UPt4Au (F-43m)

The starting structure is Materials Project mp-1077347.

VASP relaxed the cell in PBEsol, with PBE PAW potentials (Pt, Au, U), a 500 eV cutoff, Gaussian smearing of 0.1 eV. That geometry also served for PBEsol+SOC (VASP).

Computing times, on virtual CPUs of a shared AMD EPYC server
Method | k-points | One run
PBEsol (VASP) | 9×9×9 | 2.2 min on 2 CPUs
PBEsol+SOC (VASP) | 9×9×9 | 3.2 min on 16 CPUs
r2SCAN (VASP) | 9×9×9 | 3.1 min on 6 CPUs
MS1 (VASP) | 9×9×9 | 10 min on 16 CPUs
One run is the wall time to compute the 6-atom cell from scratch, at fixed geometry with those k-points, plus any analysis of its bands, orbitals and charges, which differs between methods.

In compounds of U, Np and Pu the orbital moment opposes the spin and is usually the larger, so a spin moment doesn't compare with a measured moment. Several 5f metals to which DFT gives moments, such as δ-Pu and UAl2, really have no magnetic order. Spin-orbit coupling is strong in a 5f shell, and a method leaves it out unless its name or settings say otherwise. PBEsol: Without a Hubbard U, the 5f levels lie too near the Fermi level, and PBEsol's volumes for magnetic 5f compounds are typically 4 to 5% below the measured ones. PBEsol+SOC: Without a Hubbard U, the 5f levels lie too near the Fermi level. Bulk UPt4Au was computed with parallel spins. At its relaxed geometry under PBEsol, one antiparallel start ends within 15 meV per magnetic atom, so the true order is left open.

The crystal is cubic (F-43m). Its primitive cell in extended XYZ format, in Å:
6
Lattice="-2.6313 2.6313 3.7212 2.6313 -2.6313 3.7212 2.6313 2.6313 -3.7212" pbc="T T T"
Pt 1.311 0 4.648
Pt 1.32 2.631 0.927
Pt 2.631 1.32 -0.927
Pt 0 1.311 2.794
Au 2.631 0 1.861
U 0 0 0

At 0 K, the machine-learned potential PET-OMat-S finds no imaginary vibration in a supercell of 48 atoms.

Formation energy (eV/atom): PBEsol gives −0.518
Spin moment per atom (μB): PBEsol gives 0.22, PBEsol+SOC gives 0.15
Volume per atom (Å³): PBEsol gives 17.18

It has no band gap in PBEsol, and the states at the Fermi level are mainly U f. r2SCAN in the program VASP disagrees on the formation energy, giving −0.678 eV/atom. PBEsol in our DFT code has no result, as its electronic state failed the program's own checks. rVV10 in our DFT code has no result, as its electronic state failed the program's own checks.